Relaxed structures: TiSiC2

One point defect at a time was put into TiSiC2: C vacancy (next to 2 Si and 2 Ti); Ti-on-Si antisite. The perfect cell has 32 atoms. Its lattice was held, and the atoms relaxed.

TiSiC2 (P-4m2), relaxed in r2SCAN (VASP):
{"group": "P-4m2", "cell": {"a": 3.182, "c": 9.258}, "sites": [["C", "1b", 0.5, 0.5, 0], ["C", "1c", 0.5, 0.5, 0.5], ["C", "2e", 0, 0, 0.2704], ["Si", "2g", 0, 0.5, 0.6169], ["Ti", "2g", 0, 0.5, 0.1328]]}

A neutral C vacancy (next to 2 Si and 2 Ti) in TiSiC2 (P-4m2), 32-atom cell, spin-polarized, relaxed in r2SCAN (VASP):
{"group": "Imm2", "cell": {"a": 6.364, "b": 6.364, "c": 18.515}, "sites": [["C", "2a", 0, 0, 0.1356], ["C", "2a", 0, 0, 0.3661], ["C", "2a", 0, 0, 0.6359], ["C", "2a", 0, 0, 0.8656], ["C", "2b", 0, 0.5, 0.1344], ["C", "2b", 0, 0.5, 0.6376], ["C", "2b", 0, 0.5, 0.8649], ["C", "8e", 0.2435, 0.2515, 0.4983], ["C", "8e", 0.2468, 0.2507, 0.2516], ["Si", "4c", 0.2436, 0, 0.8099], ["Si", "4c", 0.2498, 0.5, 0.81], ["Si", "4d", 0, 0.2482, 0.6923], ["Si", "4d", 0, 0.2507, 0.1911], ["Ti", "4c", 0.2481, 0.5, 0.5663], ["Ti", "4c", 0.2486, 0, 0.565], ["Ti", "4d", 0, 0.2492, 0.9335], ["Ti", "4d", 0, 0.2632, 0.4293]]}

A neutral C vacancy (next to 2 Si and 2 Ti) in TiSiC2 (P-4m2), 32-atom cell, spin-polarized, relaxed in PBEsol (VASP):
{"group": "Imm2", "cell": {"a": 6.341, "b": 6.341, "c": 18.462}, "sites": [["C", "2a", 0, 0, 0.1336], ["C", "2a", 0, 0, 0.637], ["C", "2a", 0, 0, 0.8658], ["C", "2b", 0, 0.5, 0.1349], ["C", "2b", 0, 0.5, 0.367], ["C", "2b", 0, 0.5, 0.6351], ["C", "2b", 0, 0.5, 0.8664], ["C", "8e", 0.2428, 0.2481, 0.4981], ["C", "8e", 0.2466, 0.2492, 0.2517], ["Si", "4c", 0.2454, 0.5, 0.8104], ["Si", "4c", 0.2496, 0, 0.8104], ["Si", "4d", 0, 0.2494, 0.1907], ["Si", "4d", 0, 0.2521, 0.6922], ["Ti", "4c", 0.248, 0, 0.5659], ["Ti", "4c", 0.2486, 0.5, 0.5644], ["Ti", "4d", 0, 0.2375, 0.4297], ["Ti", "4d", 0, 0.2509, 0.9341]]}

A neutral Ti-on-Si antisite in TiSiC2 (P-4m2), 32-atom cell, relaxed in r2SCAN (VASP):
32
Lattice="0 6.3641 0 -6.3641 0 0 3.1821 3.1821 9.2575" pbc="T T T"
C -4.773 1.603 0.008
C -4.773 4.761 0.008
Ti -3.173 1.6 1.215
Ti -0.009 1.6 1.215
Ti -3.173 4.765 1.215
Ti -0.009 4.765 1.215
C -3.092 6.364 2.433
C -0.09 6.364 2.433
C -3.179 3.182 2.507
C -0.004 3.182 2.507
Si -4.773 3.182 3.55
Si -1.591 3.182 3.547
Ti -4.773 6.364 3.525
Si -1.591 6.364 3.562
C -1.591 1.594 4.633
C -1.591 4.77 4.633
C 1.591 1.667 4.687
C 1.591 4.697 4.687
Si -3.174 4.764 5.727
Si -0.008 4.764 5.727
Si -3.174 7.964 5.727
Si -0.008 7.964 5.727
C -3.176 6.364 6.748
C -0.006 6.364 6.748
C -3.163 3.182 6.779
C -0.019 3.182 6.779
Ti -1.591 3.182 8.047
Ti 1.591 3.182 8.032
Ti -1.591 6.364 8.029
Ti 1.591 6.364 8.007
C 1.591 4.785 9.233
C 1.591 7.943 9.233

A neutral Ti-on-Si antisite in TiSiC2 (P-4m2), 32-atom cell, relaxed in PBEsol (VASP):
32
Lattice="0 6.3406 0 -6.3406 0 0 3.1703 3.1703 9.2309" pbc="T T T"
C -4.755 1.597 0.006
C -4.755 4.743 0.006
Ti -3.163 1.592 1.205
Ti -0.007 1.592 1.205
Ti -3.163 4.748 1.205
Ti -0.007 4.748 1.205
C -3.083 6.341 2.418
C -0.088 6.341 2.418
C -3.165 3.17 2.485
C -0.005 3.17 2.485
Si -4.755 3.17 3.526
Si -1.585 3.17 3.532
Ti -4.755 6.341 3.5
Si -1.585 6.341 3.555
C -1.585 1.589 4.622
C -1.585 4.752 4.622
C 1.585 1.655 4.667
C 1.585 4.686 4.667
Si -3.163 4.748 5.715
Si -0.007 4.748 5.715
Si -3.163 7.933 5.715
Si -0.007 7.933 5.715
C -3.166 6.341 6.742
C -0.004 6.341 6.742
C -3.154 3.17 6.771
C -0.017 3.17 6.771
Ti -1.585 3.17 8.028
Ti 1.585 3.17 8.019
Ti -1.585 6.341 8.013
Ti 1.585 6.341 7.995
C 1.585 4.766 9.21
C 1.585 7.916 9.21
